Computed properties of TiCrAs2 (Pmc21)

This crystal was built from TiMoAs2 (Pmc21) by replacing Mo by Cr.

GPAW relaxed the cell in PBEsol, with GPAW's PBE PAW data sets, plane waves to 550 eV, Gaussian smearing of 0.1 eV. That geometry also served for the hybrid HSE06 (VASP) and r2SCAN+SOC (VASP).

Computing times, on virtual CPUs of a shared Intel Xeon server
Method | k-points | One run
PBEsol (GPAW) | 10×6×6 | 1.8 min on 8 CPUs
r2SCAN+SOC (VASP) | 10×6×6 | not given
MS-B86bl (VASP) | 10×6×6 | not given
r2SCAN (VASP) | 10×6×6 | not given
HSE06 (VASP) | 10×6×6 | not given
One run is the wall time to compute the 8-atom cell from scratch, at fixed geometry with those k-points, plus any analysis of its bands, orbitals and charges, which differs between methods. HSE06 (VASP) takes its exact exchange from every second k-point along each axis.

HSE06 tends to make a metal's bands too wide and its moments too large, so a GGA is often nearer to measurement. The density of states is a broadened average over interpolated bands, and can be 20% or more from the value at the Fermi level itself. The spins were started parallel, and another order may lie lower.

The crystal is orthorhombic (Pmc21). Its primitive cell in JSON:
{"lattice_angstrom": [[0.0, 0.0, -3.5309], [0.0, 6.2115, 0.0], [5.8375, 0.0, 0.0]], "species": ["Ti", "Ti", "As", "As", "As", "As", "Cr", "Cr"], "fractional": [[0.0, 0.0366, 0.9983], [0.0, 0.9634, 0.4983], [0.0, 0.3426, 0.7164], [0.0, 0.6574, 0.2164], [0.5, 0.18, 0.2763], [0.5, 0.82, 0.7763], [0.5, 0.4667, 0.9909], [0.5, 0.5333, 0.4909]]}

Property | Method and value
Spin moment per atom (μB) | PBEsol gives 0.50, HSE06 gives 0.78, r2SCAN+SOC gives 0.70
Volume per atom (Å³) | PBEsol gives 16.00
Density of states at E_F (states/eV per atom) | PBEsol gives 0.72, HSE06 gives 0.31, r2SCAN+SOC gives 0.59

It has no band gap in PBEsol, and the states at the Fermi level are mainly Cr d and Ti d. It has none in HSE06 either.

At 0 K, the machine-learned potential PET-OMat-S finds no imaginary vibration in a supercell of 64 atoms. r2SCAN in the program VASP relaxes the crystal into a higher symmetry, or very nearly so.